Computed properties of ScMnCo (Amm2)

The starting structure is that of TaFe2 (P6_3/mmc), with Fe replaced by equal parts of Mn and Co and Ta replaced by Sc in one ordered arrangement.

PBE: plane-wave DFT (VASP), gave the structure
MACE-MPA-0: machine-learned potential, relaxed for itself
r2SCAN+rVV10: meta-GGA DFT (VASP), at the PBE geometry

Computing times, on virtual CPUs of a shared server
Method | k-points | One run
PBE (VASP) | 4×7×7 | 5.7 min on 16 CPUs
r2SCAN+rVV10 (VASP) | 4×7×7 | 16 min on 16 CPUs
MACE-MPA-0 | n/a | under 1 s on 1 CPU
One run is the wall time to compute the 12-atom cell from scratch, at fixed geometry with those k-points, plus any analysis of its bands, orbitals and charges, which differs between methods.

The density of states is a broadened average over interpolated bands, and can be 20% or more from the value at the Fermi level itself. The formation energy's elemental references include antiferromagnetic fcc Mn. The spins were started parallel, and another order may lie lower.

data_ScMnCo
_symmetry_space_group_name_H-M 'Amm2'
_symmetry_Int_Tables_number 38
_cell_length_a 8.253
_cell_length_b 4.876
_cell_length_c 8.258
_cell_angle_alpha 90
_cell_angle_beta 90
_cell_angle_gamma 90
loop_
_atom_site_label
_atom_site_fract_x
_atom_site_fract_y
_atom_site_fract_z
Sc1 0.3169 0 0.3317
Sc2 0.1866 0 0.6663
Mn1 0 0.2418 0.4147
Mn2 0.5 0 0.8396
Mn3 0 0 0.1666
Co1 0.5 0.2556 0.088
Co2 0.2509 0 0.9962

Formation energy (eV/atom): MACE-MPA-0 gives −0.277
Spin moment per atom (μB): r2SCAN+rVV10 gives 1.04
Volume per atom (Å³): MACE-MPA-0 gives 13.89
Bulk modulus (GPa): MACE-MPA-0 gives 135
Density of states within 0.4 eV of E_F (states/eV per atom): r2SCAN+rVV10 gives 0.82

At 0 K, MACE-MPA-0 finds no imaginary vibration in a supercell of 48 atoms.